Cubic Li2CuAs from first principles

Li2CuAs was modelled from Li2CuSb (Fm-3m; itself made from Li2AuBi by substitution) by replacing Sb by As.

How was it computed?
VASP relaxed the cell in PBEsol, with PBE PAW potentials (Li_sv, Cu, As), a 520 eV cutoff, Gaussian smearing of 0.1 eV. A copy was also relaxed with the machine-learned potential PET-MAD-S 1.6 and PBE (GPAW).

Computing times, on virtual CPUs of a shared server
Method | k-points | One run
PBEsol (VASP) | 10×10×10 | not given
PBE (GPAW) | 10×10×10 | 20 s on 2 CPUs
r2SCAN (GPAW) | 10×10×10 | 55 s on 2 CPUs
PET-MAD-S 1.6 | n/a | under 1 s on 1 CPU
One run is the wall time to compute the 4-atom cell from scratch, at fixed geometry with those k-points, plus any analysis of its bands, orbitals and charges, which differs between methods.

A machine-learned potential finds that this structure, once disturbed, distorts and gains at least 65 meV per atom. The density of states is a broadened average over interpolated bands, and can be 20% or more from the value at the Fermi level itself. The Fermi velocity is from interpolated bands, which at times puts it 10 to 20% too low.

Where are the atoms?
data_Li2CuAs
_symmetry_space_group_name_H-M 'Fm-3m'
_symmetry_Int_Tables_number 225
_cell_length_a 5.929
_cell_length_b 5.929
_cell_length_c 5.929
_cell_angle_alpha 90
_cell_angle_beta 90
_cell_angle_gamma 90
loop_
_atom_site_label
_atom_site_fract_x
_atom_site_fract_y
_atom_site_fract_z
Li1 0.25 0.25 0.25
Cu1 0 0 0.5
As1 0 0 0

What does the calculation predict?
Property | Method and value
Formation energy (eV/atom) | PBEsol gives −0.322, PET-MAD-S 1.6 gives −0.351, PBE gives −0.336
Volume per atom (Å³) | PBEsol gives 13.03, PET-MAD-S 1.6 gives 13.30, PBE gives 13.84
Density of states at E_F (states/eV per atom) | PBEsol gives 0.30, PBE gives 0.31
Highest phonon at Γ (cm⁻¹) | PET-MAD-S 1.6 gives 391
Mean Fermi velocity (10⁵ m/s) | PBEsol gives 5.8, PBE gives 5.5

It has no band gap in PBEsol, and the states at the Fermi level are mainly As p and Cu d.

What is known of its stability?
At 0 K, PBEsol finds it unstable against strain.